Relaxed structures: K2NaGaAs2

Biaxial strain was applied to K2NaGaAs2 in the (001) plane. Positive strain is tensile. The atoms and the rest of the lattice relaxed, so that the only stress is the imposed one.

K2NaGaAs2 (Ibam), relaxed in PBEsol (VASP):
{"group": "Ibam", "cell": {"a": 6.701, "b": 14.778, "c": 6.541}, "sites": [["As", "8j", 0.2021, 0.0955, 0.5], ["Ga", "4a", 0, 0, 0.25], ["K", "8j", 0.2445, 0.3271, 0.5], ["Na", "4b", 0, 0.5, 0.25]]}

K2NaGaAs2 (Ibam), -1% biaxial strain in the (001) plane, relaxed in PBEsol (VASP):
{"group": "Ibam", "cell": {"a": 6.634, "b": 14.63, "c": 6.575}, "sites": [["As", "8j", 0.2026, 0.0961, 0], ["Ga", "4a", 0, 0, 0.25], ["K", "8j", 0.2409, 0.327, 0], ["Na", "4b", 0, 0.5, 0.25]]}

K2NaGaAs2 (Ibam), -2% biaxial strain in the (001) plane, relaxed in PBEsol (VASP):
{"group": "Ibam", "cell": {"a": 6.567, "b": 14.482, "c": 6.611}, "sites": [["As", "8j", 0.2031, 0.0967, 0], ["Ga", "4a", 0, 0, 0.25], ["K", "8j", 0.2375, 0.327, 0], ["Na", "4b", 0, 0.5, 0.25]]}

K2NaGaAs2 (Ibam), -3% biaxial strain in the (001) plane, relaxed in PBEsol (VASP):
{"group": "Ibam", "cell": {"a": 6.5, "b": 14.334, "c": 6.649}, "sites": [["As", "8j", 0.2037, 0.0971, 0], ["Ga", "4a", 0, 0, 0.25], ["K", "8j", 0.2344, 0.3271, 0], ["Na", "4b", 0, 0.5, 0.25]]}

K2NaGaAs2 (Ibam), -3% biaxial strain in the (001) plane, other dimensions held, relaxed in PBEsol (VASP):
{"group": "Ibam", "cell": {"a": 6.5, "b": 14.334, "c": 6.541}, "sites": [["As", "8j", 0.2043, 0.0981, 0], ["Ga", "4a", 0, 0, 0.25], ["K", "8j", 0.2347, 0.327, 0], ["Na", "4b", 0, 0.5, 0.25]]}
